Relaxed structures: KBiO2

Films of KBiO2 with (100) faces were cut to different thicknesses. Each has the bulk's composition, and bare surfaces. The in-plane lattice was held at the bulk's, and all atoms relaxed.

KBiO2 (C2/c), relaxed in HSE06 (our DFT code):
{"group": "C2/c", "cell": {"a": 7.905, "b": 8.215, "c": 5.96, "beta": 125.3}, "sites": [["Bi", "4e", 0, 0.0998, 0.75], ["K", "4e", 0, 0.3683, 0.25], ["O", "8f", 0.1881, 0.0623, 0.2235]]}

KBiO2 (C2/c), relaxed in LDA (SIESTA) (doubtful: it relaxed to a cell whose proportions differ from the given one's by over 8%):
{"group": "C2/c", "cell": {"a": 7.528, "b": 7.395, "c": 6.017, "beta": 124.61}, "sites": [["Bi", "4e", 0, 0.1145, 0.75], ["K", "4e", 0, 0.3717, 0.25], ["O", "8f", 0.2011, 0.0783, 0.2218]]}

The (100) surface of KBiO2 (C2/c), 6.4 Å film, relaxed in HSE06 (our DFT code):
16
Lattice="8.2009 0 0 0 5.9605 0 0 0 18.6478" pbc="T T F"
O 6.834 1.431 6.797
O 5.468 4.411 6.797
K 0.814 0.301 7.763
Bi 5.356 0.405 7.798
K 3.286 3.281 7.763
Bi 6.946 3.385 7.798
O 5.702 2.458 9.144
O 6.599 5.439 9.144
O 1.602 2.038 9.504
O 2.499 5.018 9.504
Bi 2.845 1.111 10.85
K 7.387 1.215 10.885
Bi 1.255 4.092 10.85
K 4.914 4.196 10.885
O 1.367 0.085 11.851
O 2.733 3.066 11.851

The (100) surface of KBiO2 (C2/c), 6.4 Å film, relaxed in PBEsol (our DFT code):
16
Lattice="7.8746 0 0 0 5.9776 0 0 0 18.6478" pbc="T T F"
O 6.557 1.435 6.798
O 5.255 4.424 6.798
K 0.809 0.281 7.734
K 3.129 3.27 7.734
Bi 5.099 0.377 7.847
Bi 6.713 3.366 7.847
O 5.414 2.449 9.192
O 6.398 5.438 9.192
O 1.477 2.06 9.455
O 2.46 5.049 9.455
Bi 2.775 1.143 10.801
Bi 1.162 4.132 10.801
K 7.066 1.239 10.914
K 4.746 4.228 10.914
O 1.317 0.086 11.85
O 2.62 3.074 11.85

The (100) surface of KBiO2 (C2/c), 6.4 Å film, relaxed in r2SCAN (our DFT code):
16
Lattice="7.9488 0 0 0 5.9674 0 0 0 18.6478" pbc="T T F"
O 6.627 1.419 6.751
O 5.296 4.403 6.751
K 0.831 0.292 7.759
Bi 5.15 0.382 7.77
K 3.144 3.276 7.759
Bi 6.773 3.365 7.77
O 5.494 2.455 9.119
O 6.429 5.439 9.119
O 1.52 2.047 9.529
O 2.454 5.03 9.529
Bi 2.798 1.136 10.878
K 7.118 1.226 10.889
Bi 1.176 4.12 10.878
K 4.805 4.21 10.889
O 1.322 0.099 11.897
O 2.652 3.082 11.897

The (100) surface of KBiO2 (C2/c), 6.4 Å film, relaxed in LDA (SIESTA):
16
Lattice="7.4013 0 0 0 6.0157 0 0 0 18.6478" pbc="T T F"
O 6.164 1.429 6.803
O 4.938 4.437 6.803
K 0.801 0.258 7.733
K 2.9 3.266 7.733
Bi 4.722 0.32 7.894
Bi 6.38 3.328 7.894
O 4.991 2.425 9.242
O 6.111 5.433 9.242
O 1.29 2.113 9.406
O 2.41 5.12 9.406
Bi 2.68 1.21 10.754
Bi 1.021 4.218 10.754
K 6.601 1.272 10.914
K 4.501 4.28 10.914
O 1.237 0.101 11.845
O 2.464 3.109 11.845

The (100) surface of KBiO2 (C2/c), 9.6 Å film, relaxed in HSE06 (our DFT code):
24
Lattice="8.2009 0 0 0 5.9605 0 0 0 21.8356" pbc="T T F"
O 6.865 1.408 6.624
O 5.436 4.389 6.624
Bi 5.37 0.415 7.61
Bi 6.931 3.395 7.61
K 0.775 0.405 7.851
K 3.325 3.385 7.851
O 5.677 2.436 8.932
O 6.625 5.416 8.932
O 1.575 2.166 9.685
O 2.525 5.146 9.685
Bi 2.888 1.137 10.918
K 7.119 1.137 10.918
Bi 1.212 4.117 10.918
K 5.183 4.117 10.918
O 1.575 0.108 12.15
O 2.525 3.088 12.15
O 6.625 2.819 12.904
O 5.677 5.799 12.904
K 0.775 1.869 13.985
K 3.325 4.849 13.985
Bi 5.37 1.86 14.226
Bi 6.931 4.84 14.226
O 6.865 0.866 15.211
O 5.436 3.846 15.211

The (100) surface of KBiO2 (C2/c), 9.6 Å film, relaxed in PBEsol (our DFT code):
24
Lattice="7.8746 0 0 0 5.9776 0 0 0 21.8356" pbc="T T F"
O 6.616 1.377 6.65
O 5.196 4.366 6.65
Bi 5.12 0.372 7.669
Bi 6.692 3.361 7.669
K 0.808 0.368 7.851
K 3.129 3.357 7.851
O 5.397 2.391 8.991
O 6.415 5.38 8.991
O 1.474 2.171 9.67
O 2.463 5.16 9.67
Bi 2.819 1.14 10.918
K 6.869 1.14 10.918
Bi 1.118 4.129 10.918
K 4.943 4.129 10.918
O 1.474 0.11 12.166
O 2.463 3.099 12.166
O 6.415 2.878 12.844
O 5.397 5.867 12.844
K 0.808 1.913 13.985
K 3.129 4.902 13.985
Bi 5.12 1.908 14.167
Bi 6.692 4.897 14.167
O 6.616 0.903 15.185
O 5.196 3.892 15.185

The (100) surface of KBiO2 (C2/c), 9.6 Å film, relaxed in r2SCAN (our DFT code):
24
Lattice="7.9488 0 0 0 5.9674 0 0 0 21.8356" pbc="T T F"
O 6.661 1.387 6.618
O 5.262 4.37 6.618
Bi 5.166 0.387 7.624
Bi 6.758 3.371 7.624
K 0.809 0.38 7.829
K 3.165 3.364 7.829
O 5.478 2.414 8.948
O 6.445 5.397 8.948
O 1.504 2.16 9.68
O 2.471 5.144 9.68
Bi 2.843 1.138 10.918
K 6.927 1.138 10.918
Bi 1.131 4.122 10.918
K 4.996 4.122 10.918
O 1.504 0.117 12.156
O 2.471 3.1 12.156
O 6.445 2.847 12.888
O 5.478 5.831 12.888
K 0.809 1.896 14.007
K 3.165 4.88 14.007
Bi 5.166 1.89 14.212
Bi 6.758 4.873 14.212
O 6.661 0.89 15.218
O 5.262 3.874 15.218

The (100) surface of KBiO2 (C2/c), 9.6 Å film, relaxed in LDA (SIESTA):
24
Lattice="7.4013 0 0 0 6.0157 0 0 0 21.8356" pbc="T T F"
O 6.237 1.31 6.739
O 4.865 4.318 6.739
Bi 4.748 0.266 7.793
Bi 6.354 3.274 7.793
K 0.843 0.3 7.891
K 2.857 3.308 7.891
O 4.968 2.303 9.111
O 6.134 5.31 9.111
O 1.308 2.177 9.656
O 2.392 5.185 9.656
Bi 2.728 1.148 10.918
K 6.491 1.148 10.918
Bi 0.973 4.155 10.918
K 4.611 4.155 10.918
O 1.308 0.118 12.18
O 2.392 3.126 12.18
O 6.134 3 12.724
O 4.968 6.008 12.724
K 0.843 1.995 13.945
K 2.857 5.003 13.945
Bi 4.748 2.029 14.043
Bi 6.354 5.037 14.043
O 6.237 0.985 15.096
O 4.865 3.993 15.096

The (100) surface of KBiO2 (C2/c), 12.8 Å film, relaxed in HSE06 (our DFT code):
32
Lattice="8.2009 0 0 0 5.9605 0 0 0 25.0235" pbc="T T F"
O 6.842 1.453 6.668
O 5.459 4.433 6.668
Bi 5.365 0.44 7.671
Bi 6.936 3.421 7.671
K 0.772 0.395 7.78
K 3.328 3.375 7.78
O 5.673 2.48 8.993
O 6.628 5.46 8.993
O 1.585 2.144 9.574
O 2.516 5.124 9.574
Bi 2.879 1.126 10.824
Bi 1.221 4.107 10.824
K 7.178 1.204 10.943
K 5.123 4.184 10.943
O 1.521 0.102 12.014
O 2.579 3.083 12.014
O 6.68 2.93 13.01
O 5.622 5.91 13.01
K 1.023 1.828 14.08
K 3.078 4.808 14.08
Bi 5.322 1.906 14.2
Bi 6.98 4.886 14.2
O 6.616 0.889 15.45
O 5.685 3.869 15.45
O 2.528 0.553 16.03
O 1.573 3.533 16.03
K 7.428 2.637 17.243
K 4.873 5.617 17.243
Bi 2.836 2.592 17.353
Bi 1.265 5.572 17.353
O 1.359 1.579 18.355
O 2.742 4.56 18.355

The (100) surface of KBiO2 (C2/c), 12.8 Å film, relaxed in PBEsol (our DFT code):
32
Lattice="7.8746 0 0 0 5.9776 0 0 0 25.0235" pbc="T T F"
O 6.585 1.412 6.707
O 5.227 4.401 6.707
Bi 5.115 0.383 7.747
Bi 6.697 3.371 7.747
K 0.799 0.343 7.799
K 3.139 3.332 7.799
O 5.391 2.425 9.069
O 6.421 5.413 9.069
O 1.478 2.13 9.581
O 2.46 5.118 9.581
Bi 2.81 1.121 10.844
Bi 1.128 4.11 10.844
K 6.903 1.191 10.966
K 4.909 4.18 10.966
O 1.437 0.075 12.055
O 2.501 3.064 12.055
O 6.438 2.966 12.968
O 5.374 5.955 12.968
K 0.971 1.85 14.057
K 2.966 4.838 14.057
Bi 5.065 1.92 14.179
Bi 6.747 4.909 14.179
O 6.397 0.911 15.443
O 5.415 3.9 15.443
O 2.483 0.616 15.954
O 1.454 3.605 15.954
K 7.076 2.698 17.224
K 4.736 5.686 17.224
Bi 2.76 2.658 17.277
Bi 1.177 5.647 17.277
O 1.29 1.629 18.316
O 2.648 4.617 18.316

The (100) surface of KBiO2 (C2/c), 12.8 Å film, relaxed in r2SCAN (our DFT code):
32
Lattice="7.9488 0 0 0 5.9674 0 0 0 25.0235" pbc="T T F"
O 6.639 1.414 6.649
O 5.284 4.398 6.649
Bi 5.161 0.395 7.669
Bi 6.762 3.379 7.669
K 0.806 0.358 7.771
K 3.168 3.341 7.771
O 5.473 2.443 8.995
O 6.45 5.427 8.995
O 1.506 2.124 9.591
O 2.469 5.108 9.591
Bi 2.833 1.123 10.847
Bi 1.141 4.106 10.847
K 6.965 1.191 10.936
K 4.958 4.175 10.936
O 1.464 0.09 12.048
O 2.51 3.074 12.048
O 6.485 2.945 12.975
O 5.439 5.929 12.975
K 0.984 1.844 14.088
K 2.99 4.828 14.088
Bi 5.116 1.913 14.177
Bi 6.807 4.897 14.177
O 6.443 0.912 15.432
O 5.48 3.895 15.432
O 2.476 0.592 16.029
O 1.498 3.576 16.029
K 7.143 2.678 17.252
K 4.781 5.662 17.252
Bi 2.787 2.641 17.354
Bi 1.187 5.625 17.354
O 1.31 1.621 18.375
O 2.665 4.605 18.375

The (100) surface of KBiO2 (C2/c), 12.8 Å film, relaxed in LDA (SIESTA):
32
Lattice="7.4013 0 0 0 6.0157 0 0 0 25.0235" pbc="T T F"
O 6.209 1.289 6.821
O 4.893 4.297 6.821
K 0.829 0.223 7.894
Bi 4.744 0.221 7.895
K 2.871 3.231 7.894
Bi 6.358 3.229 7.895
O 4.96 2.284 9.214
O 6.142 5.292 9.214
O 1.304 2.081 9.633
O 2.397 5.089 9.633
Bi 2.713 1.083 10.909
Bi 0.987 4.091 10.909
K 6.5 1.146 11.01
K 4.602 4.153 11.01
O 1.284 0.018 12.142
O 2.417 3.025 12.142
O 4.985 0.035 12.882
O 6.117 3.043 12.882
K 0.902 1.915 14.014
K 2.799 4.922 14.014
Bi 4.688 1.977 14.115
Bi 6.414 4.985 14.115
O 6.097 0.979 15.391
O 5.004 3.987 15.391
O 2.441 0.776 15.81
O 1.259 3.784 15.81
Bi 2.657 2.839 17.129
K 6.572 2.837 17.13
Bi 1.044 5.847 17.129
K 4.53 5.845 17.13
O 1.192 1.771 18.203
O 2.508 4.779 18.203

The (100) surface of KBiO2 (C2/c), 15.9 Å film, relaxed in HSE06 (our DFT code):
40
Lattice="8.2009 0 0 0 5.9605 0 0 0 28.2113" pbc="T T F"
O 6.856 1.433 6.622
O 5.446 4.413 6.622
Bi 5.368 0.43 7.614
Bi 6.933 3.411 7.614
K 0.78 0.4 7.792
K 3.32 3.38 7.792
O 5.674 2.463 8.936
O 6.628 5.443 8.936
O 1.578 2.16 9.61
O 2.522 5.141 9.61
Bi 2.878 1.142 10.859
K 7.183 1.194 10.881
Bi 1.222 4.122 10.859
K 5.119 4.175 10.881
O 1.533 0.122 12.061
O 2.568 3.103 12.061
O 6.674 2.908 12.902
O 5.627 5.888 12.902
K 0.977 1.895 14.106
Bi 5.332 1.895 14.106
K 3.124 4.875 14.106
Bi 6.969 4.875 14.106
O 6.674 0.883 15.31
O 5.627 3.863 15.31
O 2.568 0.688 16.15
O 1.533 3.668 16.15
K 7.183 2.596 17.33
K 5.119 5.576 17.33
Bi 2.878 2.648 17.353
Bi 1.222 5.628 17.353
O 1.578 1.63 18.601
O 2.522 4.61 18.601
O 5.674 1.328 19.275
O 6.628 4.308 19.275
K 3.32 0.41 20.42
K 0.78 3.391 20.42
Bi 6.933 0.38 20.598
Bi 5.368 3.36 20.598
O 6.856 2.358 21.59
O 5.446 5.338 21.59

The (100) surface of KBiO2 (C2/c), 15.9 Å film, relaxed in PBEsol (our DFT code):
40
Lattice="7.8746 0 0 0 5.9776 0 0 0 28.2113" pbc="T T F"
O 6.605 1.409 6.674
O 5.207 4.398 6.674
Bi 5.118 0.395 7.7
Bi 6.694 3.384 7.7
K 0.808 0.367 7.825
K 3.13 3.356 7.825
O 5.397 2.422 9.023
O 6.415 5.411 9.023
O 1.479 2.157 9.629
O 2.459 5.145 9.629
Bi 2.809 1.136 10.892
K 6.909 1.182 10.921
Bi 1.128 4.125 10.892
K 4.903 4.171 10.921
O 1.442 0.102 12.113
O 2.495 3.091 12.113
O 6.441 2.925 12.884
O 5.371 5.914 12.884
K 0.95 1.901 14.106
Bi 5.077 1.901 14.106
K 2.987 4.889 14.106
Bi 6.735 4.889 14.106
O 6.441 0.876 15.327
O 5.371 3.865 15.327
O 2.495 0.71 16.098
O 1.442 3.699 16.098
K 6.909 2.619 17.29
Bi 2.809 2.665 17.32
K 4.903 5.608 17.29
Bi 1.128 5.654 17.32
O 1.479 1.645 18.583
O 2.459 4.633 18.583
O 5.397 1.379 19.188
O 6.415 4.368 19.188
K 3.13 0.445 20.386
K 0.808 3.434 20.386
Bi 6.694 0.418 20.511
Bi 5.118 3.406 20.511
O 6.605 2.392 21.537
O 5.207 5.381 21.537

The (100) surface of KBiO2 (C2/c), 15.9 Å film, relaxed in r2SCAN (our DFT code):
40
Lattice="7.9488 0 0 0 5.9674 0 0 0 28.2113" pbc="T T F"
O 6.652 1.408 6.61
O 5.271 4.392 6.61
Bi 5.163 0.4 7.621
Bi 6.76 3.384 7.621
K 0.812 0.375 7.778
K 3.163 3.359 7.778
O 5.476 2.437 8.947
O 6.447 5.421 8.947
O 1.505 2.148 9.615
O 2.469 5.131 9.615
Bi 2.833 1.138 10.869
K 6.968 1.181 10.886
Bi 1.141 4.121 10.869
K 4.955 4.165 10.886
O 1.471 0.115 12.081
O 2.504 3.099 12.081
O 6.485 2.911 12.891
O 5.438 5.894 12.891
K 0.956 1.897 14.106
Bi 5.126 1.897 14.106
K 3.018 4.881 14.106
Bi 6.797 4.881 14.106
O 6.485 0.884 15.32
O 5.438 3.868 15.32
O 2.504 0.696 16.13
O 1.471 3.679 16.13
K 6.968 2.613 17.326
Bi 2.833 2.657 17.342
Bi 1.141 5.641 17.342
K 4.955 5.597 17.326
O 1.505 1.647 18.596
O 2.469 4.631 18.596
O 5.476 1.358 19.265
O 6.447 4.341 19.265
K 3.163 0.436 20.434
K 0.812 3.42 20.434
Bi 6.76 0.411 20.59
Bi 5.163 3.394 20.59
O 6.652 2.386 21.601
O 5.271 5.37 21.601

The (100) surface of KBiO2 (C2/c), 15.9 Å film, relaxed in LDA (SIESTA):
40
Lattice="7.4013 0 0 0 6.0157 0 0 0 28.2113" pbc="T T F"
O 6.223 1.211 6.852
O 4.879 4.219 6.852
Bi 4.745 0.155 7.915
Bi 6.357 3.163 7.915
K 0.837 0.168 7.958
K 2.864 3.176 7.958
O 4.964 2.206 9.234
O 6.137 5.213 9.234
O 1.309 2.036 9.708
O 2.392 5.044 9.708
Bi 2.712 1.021 10.985
K 6.502 1.065 11.025
Bi 0.988 4.028 10.985
K 4.6 4.073 11.025
O 2.427 2.987 12.224
O 1.274 5.995 12.224
O 6.135 2.943 12.868
O 4.966 5.951 12.868
K 0.909 1.913 14.106
Bi 4.704 1.913 14.106
K 2.792 4.92 14.106
Bi 6.398 4.92 14.106
O 6.135 0.882 15.343
O 4.966 3.89 15.343
O 2.427 0.838 15.987
O 1.274 3.846 15.987
Bi 2.712 2.805 17.227
K 6.502 2.76 17.186
Bi 0.988 5.812 17.227
K 4.6 5.768 17.186
O 1.309 1.789 18.503
O 2.392 4.797 18.503
O 4.964 1.62 18.977
O 6.137 4.628 18.977
K 2.864 0.649 20.253
Bi 6.357 0.662 20.296
K 0.837 3.657 20.253
Bi 4.745 3.67 20.296
O 6.223 2.615 21.36
O 4.879 5.622 21.36
